Computed properties of MgCdSeS (I41md)

This crystal was built from MgCdS2 (I41/amd) by replacing 50% of the S by Se in an ordered pattern.

HSE06: hybrid DFT (our DFT code), gave the structure
r2SCAN: meta-GGA DFT (our DFT code), relaxed for itself

Computing times, on virtual CPUs of a shared AMD EPYC server
Method | k-points | One run
HSE06 (our DFT code) | 7×7×7 | 64 s on 8 CPUs
HSE06 (VASP) | 3×3×3 | not given
r2SCAN (our DFT code) | 7×7×7 | 74 s on 1 CPU
mBJ (VASP) | 7×7×7 | not given
N12-SX (VASP) | 3×3×3 | not given
One run is the wall time to compute the 8-atom cell from scratch, at fixed geometry with those k-points, plus any analysis of its bands, orbitals and charges, which differs between methods. Semilocal runs correct the energies, forces and stresses of HSE06 (VASP) and N12-SX (VASP) for a coarse k-mesh, and a single run's time leaves them out.

The formation energy's elemental references include the S8 molecule.

The crystal is tetragonal (I41md). Its primitive cell in JSON:
{"lattice_angstrom": [[-2.7305, 2.7305, 5.4788], [2.7305, -2.7305, 5.4788], [2.7305, 2.7305, -5.4788]], "species": ["Mg", "Mg", "Se", "Se", "S", "S", "Cd", "Cd"], "fractional": [[0.2421, 0.7421, 0.5], [0.4921, 0.4921, 0.0], [0.7416, 0.7416, 0.0], [0.4916, 0.9916, 0.5], [0.0066, 0.5066, 0.5], [0.2566, 0.2566, 0.0], [0.0096, 0.0096, 0.0], [0.7596, 0.2596, 0.5]]}

At 0 K, HSE06 finds no imaginary vibration at the zone centre, though vdW-DF2 in the program VASP finds it unstable, with imaginary vibration at the zone centre (down to 53i cm⁻¹). Its HSE06 energy of mixing from MgCdS2 and MgCdSe2 in the I41/amd structure is +10 meV/atom.

Property | Method and value
Band gap (eV) | HSE06 gives 1.42, r2SCAN gives 1.05
Formation energy (eV/atom) | HSE06 gives −1.038, r2SCAN gives −1.113
Volume per atom (Å³) | HSE06 gives 20.42, r2SCAN gives 20.47

In HSE06 the gap is indirect; the conduction edge is mainly Cd s. vdW-DF2 typically makes a semiconductor's gap 1.0 eV too narrow. VdW-DF2 in the program VASP disagrees on the band gap, giving 0.27 eV. LDA in the program VASP disagrees on the band gap, giving 0.36 eV.